Relaxed structures: TaNbW2Se8

One point defect at a time was put into TaNbW2Se8: Se vacancy (site 1 of 8); Se vacancy (site 2 of 8); W vacancy (site 1 of 2). The perfect cell has 36 atoms. Its lattice was held, and the atoms relaxed.

TaNbW2Se8 (P3m1), relaxed in r2SCAN+rVV10:
{"group": "P3m1", "cell": {"a": 3.378, "c": 26.046}, "sites": [["Nb", "1b", "1/3", "2/3", 0.6258], ["Se", "1a", 0, 0, 0.0615], ["Se", "1a", 0, 0, 0.1872], ["Se", "1a", 0, 0, 0.5608], ["Se", "1a", 0, 0, 0.6908], ["Se", "1b", "1/3", "2/3", 0.3097], ["Se", "1b", "1/3", "2/3", 0.4392], ["Se", "1b", "1/3", "2/3", 0.8126], ["Se", "1b", "1/3", "2/3", 0.9383], ["Ta", "1a", 0, 0, 0.3745], ["W", "1a", 0, 0, 0.8754], ["W", "1b", "1/3", "2/3", 0.1243]]}

TaNbW2Se8 (P3m1), relaxed in rVV10:
{"group": "P3m1", "cell": {"a": 3.426, "c": 26.166}, "sites": [["Nb", "1c", "2/3", "1/3", 0.3742], ["Se", "1a", 0, 0, 0.3084], ["Se", "1a", 0, 0, 0.4399], ["Se", "1a", 0, 0, 0.812], ["Se", "1a", 0, 0, 0.9395], ["Se", "1c", "2/3", "1/3", 0.0607], ["Se", "1c", "2/3", "1/3", 0.1883], ["Se", "1c", "2/3", "1/3", 0.56], ["Se", "1c", "2/3", "1/3", 0.6913], ["Ta", "1a", 0, 0, 0.6256], ["W", "1a", 0, 0, 0.1244], ["W", "1c", "2/3", "1/3", 0.8758]]}

A neutral Se vacancy (site 1 of 8) in TaNbW2Se8 (P3m1), 36-atom cell, relaxed in r2SCAN+rVV10:
{"group": "P31m", "cell": {"a": 5.851, "c": 26.046}, "sites": [["Nb", "1a", 0, 0, 0.3732], ["Nb", "2b", "1/3", "2/3", 0.3734], ["Se", "1a", 0, 0, 0.0637], ["Se", "1a", 0, 0, 0.1893], ["Se", "1a", 0, 0, 0.6269], ["Se", "2b", "1/3", "2/3", 0.0637], ["Se", "2b", "1/3", "2/3", 0.1893], ["Se", "2b", "1/3", "2/3", 0.5539], ["Se", "2b", "1/3", "2/3", 0.6999], ["Se", "3c", 0, 0.6662, 0.9435], ["Se", "3c", 0, 0.6664, 0.3084], ["Se", "3c", 0, 0.6671, 0.4382], ["Se", "3c", 0, 0.6679, 0.8179], ["Ta", "3c", 0, 0.5659, 0.6269], ["W", "1a", 0, 0, 0.881], ["W", "2b", "1/3", "2/3", 0.8806], ["W", "3c", 0, 0.6667, 0.1265]]}

A neutral Se vacancy (site 1 of 8) in TaNbW2Se8 (P3m1), 36-atom cell, relaxed in rVV10:
{"group": "P31m", "cell": {"a": 5.934, "c": 26.166}, "sites": [["Nb", "1a", 0, 0, 0.3735], ["Nb", "2b", "1/3", "2/3", 0.3737], ["Se", "1a", 0, 0, 0.0627], ["Se", "1a", 0, 0, 0.1902], ["Se", "1a", 0, 0, 0.6269], ["Se", "2b", "1/3", "2/3", 0.0627], ["Se", "2b", "1/3", "2/3", 0.1902], ["Se", "2b", "1/3", "2/3", 0.5531], ["Se", "2b", "1/3", "2/3", 0.701], ["Se", "3c", 0, 0.6661, 0.9441], ["Se", "3c", 0, 0.6664, 0.3079], ["Se", "3c", 0, 0.6674, 0.4393], ["Se", "3c", 0, 0.6681, 0.8167], ["Ta", "3c", 0, 0.5659, 0.627], ["W", "1a", 0, 0, 0.8807], ["W", "2b", "1/3", "2/3", 0.8803], ["W", "3c", 0, 0.6667, 0.1264]]}

A neutral Se vacancy (site 2 of 8) in TaNbW2Se8 (P3m1), 36-atom cell, relaxed in r2SCAN+rVV10:
{"group": "P31m", "cell": {"a": 5.851, "c": 26.046}, "sites": [["Nb", "3c", 0, 0.3333, 0.3745], ["Se", "1a", 0, 0, 0.3095], ["Se", "1a", 0, 0, 0.4395], ["Se", "1a", 0, 0, 0.9377], ["Se", "2b", "1/3", "2/3", 0.3095], ["Se", "2b", "1/3", "2/3", 0.4395], ["Se", "2b", "1/3", "2/3", 0.8125], ["Se", "2b", "1/3", "2/3", 0.9373], ["Se", "3c", 0, 0.3332, 0.0617], ["Se", "3c", 0, 0.3332, 0.6908], ["Se", "3c", 0, 0.3333, 0.5613], ["Se", "3c", 0, 0.3334, 0.1875], ["Ta", "1a", 0, 0, 0.626], ["Ta", "2b", "1/3", "2/3", 0.6259], ["W", "1a", 0, 0, 0.1246], ["W", "2b", "1/3", "2/3", 0.1246], ["W", "3c", 0, 0.3255, 0.875]]}

A neutral Se vacancy (site 2 of 8) in TaNbW2Se8 (P3m1), 36-atom cell, relaxed in rVV10:
{"group": "P31m", "cell": {"a": 5.934, "c": 26.166}, "sites": [["Nb", "3c", 0, 0.3333, 0.3743], ["Se", "1a", 0, 0, 0.3085], ["Se", "1a", 0, 0, 0.4401], ["Se", "1a", 0, 0, 0.9389], ["Se", "2b", "1/3", "2/3", 0.3085], ["Se", "2b", "1/3", "2/3", 0.4401], ["Se", "2b", "1/3", "2/3", 0.8114], ["Se", "2b", "1/3", "2/3", 0.9378], ["Se", "3c", 0, 0.3332, 0.6923], ["Se", "3c", 0, 0.3332, 0.0605], ["Se", "3c", 0, 0.3333, 0.561], ["Se", "3c", 0, 0.3334, 0.1881], ["Ta", "1a", 0, 0, 0.6266], ["Ta", "2b", "1/3", "2/3", 0.6265], ["W", "1a", 0, 0, 0.1243], ["W", "2b", "1/3", "2/3", 0.1243], ["W", "3c", 0, 0.3234, 0.8747]]}

A neutral W vacancy (site 1 of 2) in TaNbW2Se8 (P3m1), 36-atom cell, relaxed in r2SCAN+rVV10:
{"group": "P31m", "cell": {"a": 5.851, "c": 26.046}, "sites": [["Nb", "1a", 0, 0, 0.374], ["Nb", "2b", "1/3", "2/3", 0.374], ["Se", "1a", 0, 0, 0.0602], ["Se", "1a", 0, 0, 0.1858], ["Se", "1a", 0, 0, 0.5623], ["Se", "1a", 0, 0, 0.6918], ["Se", "2b", "1/3", "2/3", 0.06], ["Se", "2b", "1/3", "2/3", 0.1859], ["Se", "2b", "1/3", "2/3", 0.562], ["Se", "2b", "1/3", "2/3", 0.6917], ["Se", "3c", 0, 0.6443, 0.8133], ["Se", "3c", 0, 0.659, 0.9381], ["Se", "3c", 0, 0.6667, 0.309], ["Se", "3c", 0, 0.6667, 0.4391], ["Ta", "3c", 0, 0.6661, 0.627], ["W", "2b", "1/3", "2/3", 0.8775], ["W", "3c", 0, 0.6663, 0.1229]]}

A neutral W vacancy (site 1 of 2) in TaNbW2Se8 (P3m1), 36-atom cell, relaxed in rVV10:
{"group": "P31m", "cell": {"a": 5.934, "c": 26.166}, "sites": [["Nb", "1a", 0, 0, 0.3742], ["Nb", "2b", "1/3", "2/3", 0.3742], ["Se", "1a", 0, 0, 0.0595], ["Se", "1a", 0, 0, 0.1871], ["Se", "1a", 0, 0, 0.5614], ["Se", "1a", 0, 0, 0.6927], ["Se", "2b", "1/3", "2/3", 0.0594], ["Se", "2b", "1/3", "2/3", 0.1872], ["Se", "2b", "1/3", "2/3", 0.5612], ["Se", "2b", "1/3", "2/3", 0.6927], ["Se", "3c", 0, 0.655, 0.8123], ["Se", "3c", 0, 0.6565, 0.9386], ["Se", "3c", 0, 0.6667, 0.3083], ["Se", "3c", 0, 0.6667, 0.4401], ["Ta", "3c", 0, 0.6662, 0.6271], ["W", "2b", "1/3", "2/3", 0.8756], ["W", "3c", 0, 0.6662, 0.1233]]}
